Hg4SSe2Te (Cm)

Hg4SSe2Te was derived from Pb4SSe2Te (Cm; itself made from PbS by substitution) by replacing Pb by Hg.

Method
The geometry is from PBEsol (VASP, 500 eV cutoff) under symmetry constraints. Single-point runs followed with r2SCAN+rVV10 (VASP) and PBE (GPAW). Values from the machine-learned potential PET-OMat-S follow a separate relaxation.

Computing times, on virtual CPUs of a shared server
Method | k-points | One run
PBEsol (VASP) | 10×10×5 | not given
PBE (GPAW) | 10×10×5 | 6.9 min on 8 CPUs
r2SCAN+rVV10 (VASP) | 10×10×5 | not given
PET-OMat-S | n/a | under 1 s on 1 CPU
One run is the wall time to compute the 8-atom cell from scratch, at fixed geometry with those k-points, plus any analysis of its bands, orbitals and charges, which differs between methods.

An atom moved by 2.2 Å as the cell relaxed, so its bonds may not be those that it was built with. The cell's proportions changed by 45% as it relaxed. A machine-learned potential finds that this structure, once disturbed, distorts and gains at least 40 meV per atom. Spin-orbit coupling is left out of the properties listed below, though the crystal holds Hg and Te. The formation energy's elemental references include the S8 molecule.

Structure
The crystal is monoclinic (Cm). Its primitive cell in POSCAR format:
Hg4SSe2Te
1.0
2.1243 2.5653 7.7168
-2.1243 2.5653 7.7168
0 -7.4549 -1.3696
S Se Te Hg
1 2 1 4
Direct
0.8096 0.8096 0.6334
0.1136 0.1136 0.2294
0.3766 0.3766 0.1849
0.5773 0.5773 0.7543
0.9512 0.9512 0.9367
0.8627 0.8627 0.3838
0.6098 0.6098 0.4355
0.1993 0.1993 0.942

Properties
Property | PBEsol | PET-OMat-S | r2SCAN+rVV10 | PBE
Band gap (eV) | 0.03 | n/a | 0.29 | 0.12
Formation energy (eV/atom) | −0.098 | −0.110 | n/a | n/a
Volume per atom (Å³) | 28.69 | 32.58 | n/a | n/a

Stability
At 0 K, PET-OMat-S finds it unstable, with imaginary vibration at the zone centre (down to 48i cm⁻¹).